CsRb3Se2 (P-4m2)

This crystal was derived from CsRb3S2 (P-4m2) by replacing S by Se.

VASP relaxed the cell in HSE06, with PBE PAW potentials (Se, Rb_sv, Cs_sv), a 450 eV cutoff, Gaussian smearing of 0.02 eV, 25% exact exchange screened at 0.2 1/Å, and energies, forces and stresses corrected to twice the k-points along each axis by r2SCAN's change. A copy was also relaxed with r2SCAN (VASP) and the machine-learned potential SevenNet-l3i5+D3(BJ).

Computing times, on virtual CPUs of a shared Intel Xeon server
Method | k-points | One run
HSE06 (VASP) | 4×4×3 | not given
r2SCAN (VASP) | 5×5×4 | not given
r2SCAN+D3(BJ) (GPAW) | 5×5×4 | 2.3 min on 2 CPUs
r2SCAN-L (VASP) | 5×5×4 | not given
Hartree-Fock (VASP) | 3×3×2 | not given
SevenNet-l3i5+D3(BJ) | n/a | under 1 s on 1 CPU
One run is the wall time to compute the 6-atom cell from scratch, at fixed geometry with those k-points, plus any analysis of its bands, orbitals and charges, which differs between methods. Semilocal runs correct the energies, forces and stresses of HSE06 (VASP) and Hartree-Fock (VASP) for a coarse k-mesh, and a single run's time leaves them out.

The crystal is tetragonal (P-4m2). Its primitive cell in fractional coordinates:
a, b, c = 5.778, 5.778, 8.172 Å; α, β, γ = 90°, 90°, 90°
Se 0 0.5 0.257
Se 0.5 0 0.743
Rb 0.5 0.5 0
Rb 0.5 0.5 0.5
Rb 0 0 0.5
Cs 0 0 0

Property | Method and value
Band gap (eV) | HSE06 gives 2.56, r2SCAN gives 2.07
Formation energy (eV/atom) | HSE06 gives −1.157, r2SCAN gives −1.263, SevenNet-l3i5+D3(BJ) gives −1.099
Volume per atom (Å³) | HSE06 gives 45.47, r2SCAN gives 45.30, SevenNet-l3i5+D3(BJ) gives 44.20
Bulk modulus (GPa) | SevenNet-l3i5+D3(BJ) gives 15
Harmonic-mean electron mass (m_e) | r2SCAN gives 0.337
Harmonic-mean hole mass (m_e) | r2SCAN gives 2.29

In HSE06 the gap is indirect; the valence edge is mainly Se p; the conduction edge is mainly Se s and Rb s. Hartree-Fock typically makes a semiconductor's gap 5.9 eV too wide. Hartree-Fock in the program VASP disagrees on the band gap, giving 7.49 eV. LDA in the program GPAW disagrees on the volume per atom, giving 40.91 Å³.

At 0 K, PBEsol in the program Quantum ESPRESSO finds no imaginary vibration at the zone centre.